Computed properties of Ca2MgCd3Sb4 (Cm)

Ca2MgCd3Sb4 was built from CaMg2Sb2 (P-3m1) by replacing 75% of the Mg by Cd in an ordered pattern.

Method
PBEsol: plane-wave DFT (VASP), gave the structure
HSE06@PBE: hybrid DFT (GPAW), at the PBEsol geometry

Computing times, on virtual CPUs of a shared Intel Xeon server
Method | k-points | One run
PBEsol (VASP) | 5×5×5 | not given
HSE06@PBE (GPAW) | 3×3×3 | 6.2 min on 8 CPUs
One run is the wall time to compute the 10-atom cell from scratch, at fixed geometry with those k-points, plus any analysis of its bands, orbitals and charges, which differs between methods.

Spin-orbit coupling is left out of the properties listed below, though the crystal holds Sb. The thermal expansion is from quasi-harmonic theory to first order, for the perfect crystal. Against 85 measured crystals, PBEsol's mean coefficient was typically 8% off in insulators and 12% in metals, mostly too low, and one time in ten a quarter off or more. The phonons were computed in supercells, with k-meshes of their own. The learned potential's expansion is only a rough guide: typically 10% off PBEsol's, and at times a third or more.

Structure
{"space_group": "Cm (No. 8)", "abc_angstrom": [16.979, 4.642, 8.015], "angles": [90, 118.12, 90], "sites": [["Cd", "2a", 0.6853, 0, 0.352], ["Cd", "2a", 0.1858, 0, 0.8535], ["Mg", "2a", 0.3132, 0, 0.6454], ["Cd", "2a", 0.8162, 0, 0.1496], ["Ca", "2a", 0.0022, 0, 0.0041], ["Ca", "2a", 0.4978, 0, 0.4957], ["Sb", "2a", 0.1184, 0, 0.453], ["Sb", "2a", 0.6175, 0, 0.9503], ["Sb", "2a", 0.8814, 0, 0.5513], ["Sb", "2a", 0.3823, 0, 0.0452]]}

Properties
Band gap (eV): PBEsol gives 0.32, HSE06@PBE gives 0.92
Formation energy (eV/atom): PBEsol gives −0.523
Volume per atom (Å³): PBEsol gives 27.86
Mean linear thermal expansion coefficient at 300 K (10⁻⁶/K): PBEsol gives 14.4

In PBEsol the gap is indirect; the valence edge is mainly Sb p.

Stability
At 0 K, PBEsol finds no imaginary vibration at the zone centre. Its PBEsol energy of mixing from CaMg2Sb2 and CaCd2Sb2 in the P-3m1 structure is −5 meV/atom.